Crystal record: Y3FeB7 (Cmcm)

The starting structure is Materials Project mp-14542.

VASP relaxed the atoms and the lattice in PBE, with PBE PAW potentials (B, Fe_pv, Y_sv), a 520 eV cutoff, Gaussian smearing of 0.1 eV and 8×8×3 k-points along the computed cell's own vectors. The spins are collinear and spin–orbit coupling is left out, so no moment has an orbital part. An atom's moment is the part within a sphere round it, so the atoms' moments needn't add up to the cell's.

Computing times, on virtual CPUs of a shared Intel Xeon server
Method | k-points | Work | Runs | Total CPU time
PBE (VASP) | 8×8×3 | 1 cell of 22 atoms, relaxed | 4 | 3 h
A total includes any relaxation, mostly from another method's geometry, and further runs for band edges, spin states, other properties or references, whose cells and meshes can differ.

The PBE formation energy is against the pure elements, each relaxed by the same method, and has no fitted corrections. In a test on known compounds, such values lay typically 0.05 eV per atom from measured enthalpies, and over 0.18 in one case of ten. It doesn't show whether the crystal is stable against other compounds.

Property | Method and value
Net spin moment of the 22-atom cell | PBE gives 0.01 μB
Formation energy | PBE gives −0.605 eV/atom
Volume | PBE gives 11.32 Å³ per atom

In PBE the state given has no atom with a moment of 0.1 μB or more, and no gap or one of under 0.1 eV. Its spins started with sizes of 3 μB on Fe. The crystal was first relaxed from a start with parallel spins, and one other pattern of signs was then tried at that geometry. That ended with much the same moments as the first. An order that wasn't tried may lie lower. The relaxation kept the symmetry of the atoms and their starting spins. Any distortions of under 0.02 Å were then averaged out.

The crystal is orthorhombic, Cmcm (No. 63), with a = 3.413 Å, b = 15.696 Å, c = 9.297 Å. These and the sites are of the conventional cell, and the computed one has 22 atoms.

Element | Site | Position | Spin moment in PBE (μB)
B | 4c | 0, 0.5397, 1/4 | 0.00
B | 8f | 0, 0.4782, 0.0986 | 0.00
B | 8f | 0, 0.3703, 0.1532 | 0.00
B | 8f | 0, 0.2724, 0.0332 | 0.00
Fe | 4c | 0, 0.0542, 3/4 | 0.00
Y | 4c | 0, 0.2426, 3/4 | 0.00
Y | 8f | 0, 0.1048, 0.0605 | 0.00

The measured lattice constant a is 3.423 Å (Kuz'ma et al., 1986), while PBE gives 3.413 Å. The measured lattice constant b is 15.859 Å (Kuz'ma et al., 1986), while PBE gives 15.696 Å. The measured lattice constant c is 9.396 Å (Kuz'ma et al., 1986), while PBE gives 9.297 Å.